Relaxed structures: InGa4AlP6

In InGa4AlP6, one Ga atom in 12 (site 1 of 4) was replaced by B or Hg. All runs used one cell of 36 atoms, in which the atoms and the lattice relaxed.

InGa4AlP6 (C2), relaxed in vdW-DF2 (VASP):
{"group": "C2", "cell": {"a": 5.696, "b": 17.08, "c": 5.699, "beta": 90.04}, "sites": [["Al", "2b", 0, 0.8322, 0.5], ["Ga", "2a", 0, 0.3307, 0], ["Ga", "2a", 0, 0.6697, 0], ["Ga", "2a", 0, 0.9998, 0], ["Ga", "2b", 0, 0.1679, 0.5], ["In", "2b", 0, 0.4997, 0.5], ["P", "4c", 0.2364, 0.9115, 0.2404], ["P", "4c", 0.2394, 0.0876, 0.7623], ["P", "4c", 0.2479, 0.7509, 0.7429]]}

InGa4AlP6 (C2), relaxed in r2SCAN+D3(BJ) (our DFT code):
{"group": "C2", "cell": {"a": 5.505, "b": 16.502, "c": 5.513, "beta": 90.04}, "sites": [["Al", "2b", 0, 0.8324, 0.5], ["Ga", "2a", 0, 0.0005, 0], ["Ga", "2a", 0, 0.3303, 0], ["Ga", "2a", 0, 0.6695, 0], ["Ga", "2b", 0, 0.1677, 0.5], ["In", "2b", 0, 0.4997, 0.5], ["P", "4c", 0.2382, 0.9121, 0.2363], ["P", "4c", 0.2391, 0.0879, 0.7621], ["P", "4c", 0.2498, 0.25, 0.2548]]}

InGa4AlP6 (C2), relaxed in HISS (our DFT code):
{"group": "C2", "cell": {"a": 5.503, "b": 16.508, "c": 5.511, "beta": 90.0}, "sites": [["Al", "2b", 0, 0.8323, 0.5], ["Ga", "2a", 0, 0.0005, 0], ["Ga", "2a", 0, 0.3306, 0], ["Ga", "2a", 0, 0.6693, 0], ["Ga", "2b", 0, 0.1676, 0.5], ["In", "2b", 0, 0.4997, 0.5], ["P", "4c", 0.2388, 0.9124, 0.2371], ["P", "4c", 0.2396, 0.0876, 0.7615], ["P", "4c", 0.2495, 0.2499, 0.2542]]}

B substituting for Ga (site 1 of 4) in InGa4AlP6 (C2), 1 in 12, relaxed in r2SCAN (our DFT code):
36
Lattice="5.4889 0 5.499 -2.7432 8.179 5.4977 -2.7432 -8.179 5.4977" pbc="T T T"
Ga 0.003 -2.678 2.806
In 2.698 0.013 2.793
Al -0.011 2.673 2.799
P -1.371 4.077 4.102
P -1.176 -1.267 4.337
P 1.15 1.259 4.345
Ga 0.001 -5.403 5.498
Ga -2.7 -2.738 5.522
Ga 2.702 -2.738 5.474
B 0.001 -0.004 5.498
Ga -2.699 2.742 5.519
Ga 2.701 2.742 5.477
Ga 0.001 5.401 5.498
P 1.177 -1.267 6.659
P -1.148 1.259 6.651
P 4.184 1.435 6.773
P -1.427 6.745 6.8
P -1.373 -4.123 6.935
P 1.372 4.077 6.894
Al 2.745 -5.41 8.248
Ga -0.002 -2.678 8.191
In -2.696 0.013 8.203
In 2.745 -0.007 8.248
Al 0.012 2.673 8.198
Ga 2.745 5.42 8.248
P 1.37 -4.041 9.575
P -1.369 4.056 9.559
P -1.315 -1.434 9.694
P -4.154 1.444 9.661
P 1.307 1.435 9.722
P 1.436 6.738 9.677
Ga -5.469 -0.008 10.97
Ga -0.016 -0.008 11.022
P 1.311 -1.441 12.316
P -1.33 1.444 12.33
P 1.377 4.138 12.418

B substituting for Ga (site 1 of 4) in InGa4AlP6 (C2), 1 in 12, relaxed in PBEsol (our DFT code):
36
Lattice="5.4707 0 5.4835 -2.734 8.1544 5.4822 -2.734 -8.1544 5.4822" pbc="T T T"
Ga 0.002 -2.665 2.802
In 2.685 0.016 2.788
Al -0.01 2.657 2.793
P -1.367 4.064 4.091
P -1.168 -1.256 4.331
P 1.139 1.246 4.343
Ga 0.001 -5.384 5.483
Ga -2.689 -2.729 5.506
Ga 2.69 -2.729 5.459
B 0.001 -0.009 5.483
Ga -2.687 2.735 5.51
Ga 2.689 2.735 5.456
Ga 0.001 5.383 5.483
P 1.17 -1.256 6.635
P -1.138 1.246 6.622
P 4.168 1.43 6.747
P -1.421 6.724 6.782
P -1.368 -4.112 6.918
P 1.369 4.064 6.875
Al 2.736 -5.393 8.224
Ga 0 -2.665 8.163
In -2.684 0.016 8.178
In 2.736 -0.004 8.224
Al 0.011 2.657 8.172
Ga 2.736 5.405 8.224
P 1.363 -4.025 9.548
P -1.364 4.042 9.53
P -4.136 1.438 9.634
P 1.429 6.718 9.648
P -1.312 -1.43 9.665
P 1.304 1.43 9.702
Ga -5.449 -0.01 10.937
Ga -0.018 -0.01 10.993
P 1.309 -1.436 12.283
P -1.33 1.438 12.296
P 1.375 4.13 12.383

B substituting for Ga (site 1 of 4) in InGa4AlP6 (C2), 1 in 12, relaxed in vdW-DF2 (VASP):
36
Lattice="5.6544 0 5.6524 -2.8244 8.417 5.6496 -2.8244 -8.417 5.6496" pbc="T T T"
Ga 0.007 -2.76 2.885
In 2.778 0.009 2.875
Al -0.015 2.749 2.882
P -1.398 4.184 4.202
P -1.199 -1.286 4.471
P 1.166 1.292 4.458
Ga 2.782 -2.82 5.619
Ga 2.784 2.817 5.64
Ga 0.002 -5.567 5.651
Ga -2.779 -2.82 5.682
B 0.002 0.013 5.651
Ga -2.78 2.817 5.661
Ga 0.002 5.557 5.651
P 1.202 -1.286 6.83
P -1.162 1.292 6.843
P 4.323 1.485 6.985
P -1.466 6.945 6.987
P -1.423 -4.262 7.144
P 1.402 4.184 7.099
Ga -0.004 -2.76 8.417
In -2.774 0.009 8.426
Al 0.018 2.749 8.419
Al 2.829 -5.563 8.477
In 2.829 -0.005 8.477
Ga 2.829 5.576 8.477
P 1.429 -4.171 9.826
P -1.398 4.155 9.807
P -4.284 1.497 9.905
P 1.483 6.939 9.947
P -1.354 -1.472 9.964
P 1.335 1.485 9.968
Ga -5.627 0.003 11.272
Ga -0.018 0.003 11.328
P 1.351 -1.478 12.657
P -1.361 1.497 12.695
P 1.405 4.246 12.777

B substituting for Ga (site 1 of 4) in InGa4AlP6 (C2), 1 in 12, relaxed in r2SCAN+D3(BJ) (our DFT code):
36
Lattice="5.4643 0 5.4755 -2.731 8.1416 5.4744 -2.731 -8.1416 5.4744" pbc="T T T"
Ga 0.003 -2.664 2.794
In 2.686 0.014 2.781
Al -0.01 2.659 2.787
P -1.365 4.058 4.084
P -1.171 -1.261 4.32
P 1.144 1.253 4.328
Ga 0.001 -5.377 5.475
Ga -2.687 -2.726 5.498
Ga 2.689 -2.726 5.452
B 0.001 -0.005 5.475
Ga -2.687 2.731 5.499
Ga 2.688 2.731 5.451
Ga 0.001 5.375 5.475
P 1.172 -1.261 6.63
P -1.142 1.253 6.622
P 4.164 1.429 6.742
P -1.42 6.713 6.771
P -1.367 -4.105 6.907
P 1.366 4.058 6.865
Al 2.733 -5.385 8.213
Ga -0.001 -2.664 8.155
In -2.685 0.014 8.168
In 2.733 -0.008 8.213
Al 0.012 2.659 8.163
Ga 2.733 5.395 8.213
P 1.363 -4.022 9.534
P -1.363 4.037 9.517
P -4.136 1.438 9.621
P 1.429 6.706 9.636
P -1.309 -1.428 9.653
P 1.302 1.429 9.683
Ga -5.445 -0.009 10.923
Ga -0.016 -0.009 10.975
P 1.305 -1.435 12.264
P -1.324 1.438 12.277
P 1.371 4.12 12.366

B substituting for Ga (site 1 of 4) in InGa4AlP6 (C2), 1 in 12, relaxed in HISS (our DFT code):
36
Lattice="5.4584 0 5.4693 -2.7305 8.1464 5.4707 -2.7305 -8.1464 5.4707" pbc="T T T"
Ga 0.003 -2.668 2.792
In 2.682 0.01 2.78
Al -0.011 2.664 2.786
P -1.366 4.063 4.084
P -1.173 -1.259 4.313
P 1.145 1.25 4.322
Ga 2.686 -2.725 5.447
Ga 2.685 2.728 5.449
Ga -0.001 -5.385 5.47
Ga -2.688 -2.725 5.493
B -0.001 -0.005 5.47
Ga -2.686 2.728 5.491
Ga -0.001 5.382 5.47
P 1.171 -1.259 6.627
P -1.147 1.25 6.618
P 4.157 1.427 6.742
P -1.42 6.721 6.77
P -1.367 -4.105 6.896
P 1.364 4.063 6.856
Ga -0.004 -2.668 8.148
Al 2.728 -5.388 8.205
In -2.684 0.01 8.161
In 2.728 -0.006 8.205
Al 0.009 2.664 8.154
Ga 2.728 5.4 8.205
P 1.357 -4.026 9.528
P -1.365 4.042 9.515
P -1.312 -1.425 9.642
P -4.131 1.433 9.61
P 1.424 6.715 9.626
P 1.3 1.427 9.668
Ga -5.444 -0.007 10.917
Ga -0.019 -0.007 10.965
P 1.302 -1.432 12.255
P -1.332 1.433 12.272
P 1.369 4.121 12.352

B substituting for Ga (site 1 of 4) in InGa4AlP6 (C2), 1 in 12, relaxed in HSE06 (our DFT code):
36
Lattice="5.4923 0 5.5007 -2.7469 8.1917 5.5014 -2.7469 -8.1917 5.5014" pbc="T T T"
Ga 0.003 -2.681 2.81
In 2.697 0.011 2.797
Al -0.011 2.675 2.804
P -1.372 4.082 4.105
P -1.176 -1.261 4.343
P 1.146 1.255 4.348
Ga -0.001 -5.415 5.501
Ga -2.702 -2.742 5.526
Ga 2.701 -2.742 5.477
B -0.001 -0.003 5.501
Ga -2.701 2.743 5.523
Ga 2.7 2.743 5.479
Ga -0.001 5.41 5.501
P 1.175 -1.261 6.659
P -1.147 1.255 6.654
P 4.185 1.437 6.782
P -1.428 6.758 6.806
P -1.377 -4.133 6.94
P 1.371 4.082 6.898
Ga -0.004 -2.681 8.193
In -2.698 0.011 8.206
Al 0.01 2.675 8.199
Al 2.746 -5.416 8.252
In 2.746 -0.006 8.252
Ga 2.746 5.429 8.252
P 1.369 -4.048 9.579
P -1.371 4.059 9.563
P -1.32 -1.433 9.697
P -4.158 1.444 9.66
P 1.306 1.437 9.721
P 1.433 6.752 9.681
Ga -5.476 -0.005 10.977
Ga -0.019 -0.005 11.028
P 1.312 -1.44 12.323
P -1.337 1.444 12.345
P 1.375 4.143 12.425

Hg substituting for Ga (site 1 of 4) in InGa4AlP6 (C2), 1 in 12, relaxed in r2SCAN (our DFT code):
36
Lattice="5.513 0 5.5202 -2.7824 8.381 5.5461 -2.7824 -8.381 5.5461" pbc="T T T"
P 1.377 1.565 4.146
P -1.398 4.195 4.129
P -1.384 -1.575 4.156
Ga -0.017 -5.54 5.537
Hg -0.017 0.025 5.537
Ga 5.502 -0.01 5.534
Ga -0.017 5.548 5.537
P 4.189 1.47 6.846
P -1.403 -4.177 6.93
P 1.35 -1.575 6.919
P -1.411 1.565 6.929
P 1.363 4.195 6.946
P -1.464 6.906 6.868
In -0.018 -8.36 8.299
Al 2.739 -5.582 8.298
Al -2.781 -5.539 8.298
Ga -0.025 -2.845 8.335
In -2.799 0.021 8.322
In 2.739 0.02 8.298
Al -0.036 2.842 8.323
Ga -2.792 5.536 8.286
Ga 2.739 5.583 8.298
P 1.353 -4.22 9.678
P 1.289 1.47 9.749
P -1.414 4.204 9.691
P -1.353 -1.475 9.753
P -4.258 1.462 9.797
P 1.404 6.911 9.757
Ga -0.029 -5.532 11.08
Ga 2.716 -2.849 11.051
Ga -0.024 -0.01 11.061
Ga 2.725 2.849 11.061
Ga -0.02 5.532 11.09
P 1.292 -1.47 12.384
P -1.342 1.462 12.37
P 1.343 4.161 12.463

Hg substituting for Ga (site 1 of 4) in InGa4AlP6 (C2), 1 in 12, relaxed in PBEsol (our DFT code):
36
Lattice="5.4955 0 5.5044 -2.775 8.3524 5.5316 -2.775 -8.3524 5.5316" pbc="T T T"
P -1.376 -1.562 4.15
P 1.37 1.549 4.141
P -1.396 4.18 4.119
Ga -0.018 -5.519 5.523
Hg -0.018 0.024 5.523
Ga 5.485 -0.013 5.519
Ga -0.018 5.528 5.523
P 4.174 1.461 6.825
P -1.398 -4.161 6.911
P 1.34 -1.562 6.895
P -1.406 1.549 6.904
P 1.359 4.18 6.926
P -1.458 6.883 6.851
In -0.017 -8.329 8.275
Al 2.73 -5.563 8.275
Al -2.773 -5.522 8.276
Ga -0.026 -2.832 8.312
In -2.794 0.023 8.302
In 2.73 0.018 8.275
Al -0.038 2.83 8.301
Ga -2.786 5.521 8.265
Ga 2.73 5.565 8.275
P 1.346 -4.204 9.653
P -1.353 -1.469 9.726
P 1.286 1.461 9.725
P -1.413 4.192 9.666
P 1.397 6.887 9.728
P -4.246 1.456 9.775
Ga 2.707 -2.836 11.02
Ga -0.025 -0.013 11.03
Ga 2.715 2.839 11.03
Ga -0.031 -5.513 11.051
Ga -0.023 5.516 11.061
P -1.34 1.456 12.333
P 1.287 -1.465 12.353
P 1.338 4.149 12.428

Hg substituting for Ga (site 1 of 4) in InGa4AlP6 (C2), 1 in 12, relaxed in vdW-DF2 (VASP):
36
Lattice="5.6834 0 5.6881 -2.8662 8.6433 5.7126 -2.8662 -8.6433 5.7126" pbc="T T T"
P 1.419 1.639 4.236
P -1.426 4.311 4.239
P -1.431 -1.632 4.273
Ga -0.016 -5.719 5.704
Ga 5.671 0.001 5.701
Hg -0.016 0.055 5.704
Ga -0.016 5.716 5.704
P -1.46 -4.32 7.15
P 1.398 -1.632 7.136
P 4.328 1.529 7.073
P -1.508 7.126 7.071
P -1.451 1.639 7.173
P 1.393 4.311 7.169
In -0.018 -8.625 8.548
Al 2.825 -5.758 8.548
Al -2.863 -5.706 8.542
In 2.825 0.021 8.548
Ga -2.876 5.699 8.532
Ga 2.825 5.751 8.548
Ga -0.023 -2.944 8.589
In -2.881 0.018 8.573
Al -0.036 2.937 8.58
P 1.41 -4.369 9.959
P 1.323 1.529 10.024
P -1.439 4.323 9.972
P -1.391 -1.518 10.05
P -4.395 1.518 10.069
P 1.446 7.13 10.055
Ga -0.027 -5.709 11.409
Ga 2.803 -2.946 11.38
Ga -0.021 0.001 11.396
Ga 2.812 2.935 11.401
Ga -0.019 5.697 11.43
P 1.338 -1.513 12.755
P -1.37 1.518 12.765
P 1.374 4.274 12.851

Hg substituting for Ga (site 1 of 4) in InGa4AlP6 (C2), 1 in 12, relaxed in r2SCAN+D3(BJ) (our DFT code):
36
Lattice="5.4875 0 5.4952 -2.7699 8.3441 5.5213 -2.7699 -8.3441 5.5213" pbc="T T T"
P -1.378 -1.569 4.137
P 1.37 1.559 4.129
P -1.392 4.177 4.11
Ga -0.017 -5.515 5.513
Hg -0.017 0.023 5.513
Ga 5.477 -0.011 5.51
Ga -0.017 5.523 5.513
P 4.17 1.463 6.814
P -1.457 6.875 6.836
P -1.397 -4.158 6.899
P 1.343 -1.569 6.888
P -1.405 1.559 6.897
P 1.357 4.177 6.915
Ga -2.779 5.511 8.248
In -0.018 -8.323 8.261
Al 2.726 -5.558 8.26
Al -2.769 -5.514 8.261
Ga -0.026 -2.833 8.298
In -2.786 0.021 8.285
In 2.726 0.02 8.26
Al -0.035 2.83 8.286
Ga 2.726 5.56 8.26
P 1.346 -4.202 9.635
P -1.408 4.186 9.647
P -1.347 -1.469 9.71
P 1.283 1.463 9.706
P 1.397 6.88 9.714
P -4.239 1.456 9.755
Ga -0.03 -5.507 11.032
Ga 2.702 -2.837 11.002
Ga -0.024 -0.011 11.011
Ga 2.712 2.837 11.01
Ga -0.02 5.508 11.04
P 1.286 -1.464 12.328
P -1.336 1.456 12.313
P 1.337 4.142 12.407

Hg substituting for Ga (site 1 of 4) in InGa4AlP6 (C2), 1 in 12, relaxed in HSE06 (our DFT code):
36
Lattice="5.4971 0 5.5238 -2.7932 8.3966 5.5685 -2.7932 -8.3966 5.5685" pbc="T T T"
P 1.362 1.559 4.141
P -1.404 4.198 4.143
P -1.393 -1.586 4.164
Ga 5.485 -0.006 5.535
Ga -0.03 -5.553 5.554
Hg -0.03 0.04 5.554
Ga -2.791 2.852 5.565
Ga -0.03 5.558 5.554
P 1.333 -1.586 6.943
P 4.17 1.471 6.856
P -1.475 6.921 6.887
P -1.417 -4.189 6.954
P -1.422 1.559 6.966
P 1.345 4.198 6.964
In -0.036 -8.372 8.317
Al 2.719 -5.589 8.316
Al -2.8 -5.545 8.325
In 2.719 0.041 8.316
Ga -2.803 5.546 8.306
Ga 2.719 5.593 8.316
Ga -0.049 -2.851 8.37
In -2.817 0.024 8.359
Al -0.053 2.852 8.351
P 1.333 -4.232 9.705
P -1.436 4.208 9.721
P -1.378 -1.476 9.789
P -4.279 1.464 9.83
P 1.267 1.471 9.775
P 1.378 6.925 9.777
Ga -0.061 -5.545 11.111
Ga 2.689 -2.853 11.084
Ga -0.047 -0.006 11.097
Ga -0.044 5.544 11.115
P 1.266 -1.471 12.423
P -1.367 1.464 12.415
P 1.312 4.164 12.495
